Relaxed structures: CrCu7

One point defect at a time was put into CrCu7: Cr vacancy; Cu-on-Cr antisite; Cr-on-Cu antisite (next to 12 Cu). The perfect cell has 32 atoms. Its lattice was held, and the atoms relaxed.

CrCu7 (Fm-3m), spin-polarized, relaxed in optPBE-vdW (VASP):
{"group": "Fm-3m", "cell": {"a": 7.385}, "sites": [["Cr", "4a", 0, 0, 0], ["Cu", "4b", 0, 0, 0.5], ["Cu", "24d", 0, 0.25, 0.25]]}

A neutral Cr vacancy in CrCu7 (Fm-3m), 32-atom cell, spin-polarized, relaxed in r2SCAN (our DFT code):
{"group": "Pm-3m", "cell": {"a": 7.26}, "sites": [["Cr", "3c", 0, 0.5, 0.5], ["Cu", "1b", 0.5, 0.5, 0.5], ["Cu", "3d", 0, 0, 0.5], ["Cu", "12i", 0, 0.2445, 0.2445], ["Cu", "12j", 0.2484, 0.2484, 0.5]]}

A neutral Cr vacancy in CrCu7 (Fm-3m), 32-atom cell, spin-polarized, relaxed in PBEsol (our DFT code):
{"group": "Pm-3m", "cell": {"a": 7.213}, "sites": [["Cr", "3c", 0, 0.5, 0.5], ["Cu", "1b", 0.5, 0.5, 0.5], ["Cu", "3d", 0, 0, 0.5], ["Cu", "12i", 0, 0.2455, 0.2455], ["Cu", "12j", 0.2487, 0.2487, 0.5]]}

A neutral Cr vacancy in CrCu7 (Fm-3m), 32-atom cell, spin-polarized, relaxed in optPBE-vdW (VASP):
{"group": "Pm-3m", "cell": {"a": 7.385}, "sites": [["Cr", "3c", 0, 0.5, 0.5], ["Cu", "1b", 0.5, 0.5, 0.5], ["Cu", "3d", 0, 0, 0.5], ["Cu", "12i", 0, 0.2455, 0.2455], ["Cu", "12j", 0.2488, 0.2488, 0.5]]}

A neutral Cr vacancy in CrCu7 (Fm-3m), 32-atom cell, spin-polarized, relaxed in r2SCAN+rVV10 (our DFT code):
{"group": "Pm-3m", "cell": {"a": 7.228}, "sites": [["Cr", "3c", 0, 0.5, 0.5], ["Cu", "1b", 0.5, 0.5, 0.5], ["Cu", "3d", 0, 0, 0.5], ["Cu", "12i", 0, 0.2443, 0.2443], ["Cu", "12j", 0.2484, 0.2484, 0.5]]}

A neutral Cu-on-Cr antisite in CrCu7 (Fm-3m), 32-atom cell, spin-polarized, relaxed in r2SCAN (our DFT code):
{"group": "Pm-3m", "cell": {"a": 7.26}, "sites": [["Cr", "3c", 0, 0.5, 0.5], ["Cu", "1a", 0, 0, 0], ["Cu", "1b", 0.5, 0.5, 0.5], ["Cu", "3d", 0, 0, 0.5], ["Cu", "12i", 0, 0.247, 0.247], ["Cu", "12j", 0.2492, 0.2492, 0.5]]}

A neutral Cu-on-Cr antisite in CrCu7 (Fm-3m), 32-atom cell, spin-polarized, relaxed in PBEsol (our DFT code):
{"group": "Pm-3m", "cell": {"a": 7.213}, "sites": [["Cr", "3c", 0, 0.5, 0.5], ["Cu", "1a", 0, 0, 0], ["Cu", "1b", 0.5, 0.5, 0.5], ["Cu", "3d", 0, 0, 0.5], ["Cu", "12i", 0, 0.2481, 0.2481], ["Cu", "12j", 0.2494, 0.2494, 0.5]]}

A neutral Cu-on-Cr antisite in CrCu7 (Fm-3m), 32-atom cell, spin-polarized, relaxed in optPBE-vdW (VASP):
{"group": "Pm-3m", "cell": {"a": 7.385}, "sites": [["Cr", "3c", 0, 0.5, 0.5], ["Cu", "1a", 0, 0, 0], ["Cu", "1b", 0.5, 0.5, 0.5], ["Cu", "3d", 0, 0, 0.5], ["Cu", "12i", 0, 0.2482, 0.2482], ["Cu", "12j", 0.2494, 0.2494, 0.5]]}

A neutral Cu-on-Cr antisite in CrCu7 (Fm-3m), 32-atom cell, spin-polarized, relaxed in r2SCAN+rVV10 (our DFT code):
{"group": "Pm-3m", "cell": {"a": 7.228}, "sites": [["Cr", "3c", 0, 0.5, 0.5], ["Cu", "1a", 0, 0, 0], ["Cu", "1b", 0.5, 0.5, 0.5], ["Cu", "3d", 0, 0, 0.5], ["Cu", "12i", 0, 0.2471, 0.2471], ["Cu", "12j", 0.2492, 0.2492, 0.5]]}

A neutral Cr-on-Cu antisite (next to 12 Cu) in CrCu7 (Fm-3m), 32-atom cell, spin-polarized, relaxed in r2SCAN (our DFT code):
{"group": "Pm-3m", "cell": {"a": 7.26}, "sites": [["Cr", "1a", 0, 0, 0], ["Cr", "1b", 0.5, 0.5, 0.5], ["Cr", "3c", 0, 0.5, 0.5], ["Cu", "3d", 0, 0, 0.5], ["Cu", "12i", 0, 0.2494, 0.2494], ["Cu", "12j", 0.2465, 0.2465, 0.5]]}

A neutral Cr-on-Cu antisite (next to 12 Cu) in CrCu7 (Fm-3m), 32-atom cell, spin-polarized, relaxed in PBEsol (our DFT code):
{"group": "Pm-3m", "cell": {"a": 7.213}, "sites": [["Cr", "1a", 0, 0, 0], ["Cr", "1b", 0.5, 0.5, 0.5], ["Cr", "3c", 0, 0.5, 0.5], ["Cu", "3d", 0, 0, 0.5], ["Cu", "12i", 0, 0.2495, 0.2495], ["Cu", "12j", 0.2475, 0.2475, 0.5]]}

A neutral Cr-on-Cu antisite (next to 12 Cu) in CrCu7 (Fm-3m), 32-atom cell, spin-polarized, relaxed in optPBE-vdW (VASP):
{"group": "Pm-3m", "cell": {"a": 7.385}, "sites": [["Cr", "1a", 0, 0, 0], ["Cr", "1b", 0.5, 0.5, 0.5], ["Cr", "3c", 0, 0.5, 0.5], ["Cu", "3d", 0, 0, 0.5], ["Cu", "12i", 0, 0.2495, 0.2495], ["Cu", "12j", 0.2476, 0.2476, 0.5]]}

A neutral Cr-on-Cu antisite (next to 12 Cu) in CrCu7 (Fm-3m), 32-atom cell, spin-polarized, relaxed in r2SCAN+rVV10 (our DFT code):
{"group": "Pm-3m", "cell": {"a": 7.228}, "sites": [["Cr", "1a", 0, 0, 0], ["Cr", "1b", 0.5, 0.5, 0.5], ["Cr", "3c", 0, 0.5, 0.5], ["Cu", "3d", 0, 0, 0.5], ["Cu", "12i", 0, 0.2494, 0.2494], ["Cu", "12j", 0.2466, 0.2466, 0.5]]}
